Zr4O4Te3S (R3)

Zr4O4Te3S was modelled from HfOS (P213) by replacing Hf by Zr, then replacing 75% of the S by Te in an ordered pattern.

How was it computed?
The DFT code relaxed the cell in PBE, with the DFT code's soft PAW datasets, plane waves to 420 eV, Gaussian smearing of 0.02 eV. A copy was also relaxed with the machine-learned potential MACE-MPA-0.

Computing times, on virtual CPUs of a shared Intel Xeon (Granite Rapids) server
Method | k-points | One run
PBE | 4×4×4 | 44 s on 1 CPU
MACE-MPA-0 | n/a | under 1 s on 1 CPU
One run is the wall time to compute the 12-atom cell from scratch, at fixed geometry with those k-points, plus any analysis of its bands, orbitals and charges, which differs between methods.

Spin-orbit coupling is left out of the properties listed below, though the crystal holds Te. The formation energy's elemental references include the S8 molecule. In PBE, the conduction edge lies off the points of symmetry and was only roughly located, which at times puts the electron mass 10% or more off. In PBE, the valence edge lies off the points of symmetry and was only roughly located, which at times puts the hole mass 10% or more off.

Where are the atoms?
data_Zr4O4Te3S
_symmetry_space_group_name_H-M 'R3'
_symmetry_Int_Tables_number 146
_cell_length_a 8.469
_cell_length_b 8.469
_cell_length_c 10.497
_cell_angle_alpha 90
_cell_angle_beta 90
_cell_angle_gamma 120
loop_
_atom_site_label
_atom_site_fract_x
_atom_site_fract_y
_atom_site_fract_z
O1 0.0624 0.4316 0.0361
O2 0 0 0.8894
Te1 0.2616 0.2347 0.1345
S1 0 0 0.5845
Zr1 0.4427 0.0495 0.2229
Zr2 0 0 0.3457

What is known of its stability?
At 0 K, PBE finds no imaginary vibration at the zone centre. Its PBE energy of mixing from ZrOS and ZrOTe in the P213 structure is +24 meV/atom.

What does the calculation predict?
Property | PBE | MACE-MPA-0
Band gap (eV) | 1.37 | n/a
Formation energy (eV/atom) | −2.069 | −2.165
Volume per atom (Å³) | 18.11 | 17.38
Bulk modulus (GPa) | 111 | 120
Harmonic-mean electron mass (m_e) | 1.270 | n/a
Harmonic-mean hole mass (m_e) | 0.58 | n/a

In PBE the gap is indirect; the valence edge is mainly Te p; the conduction edge is mainly Zr d.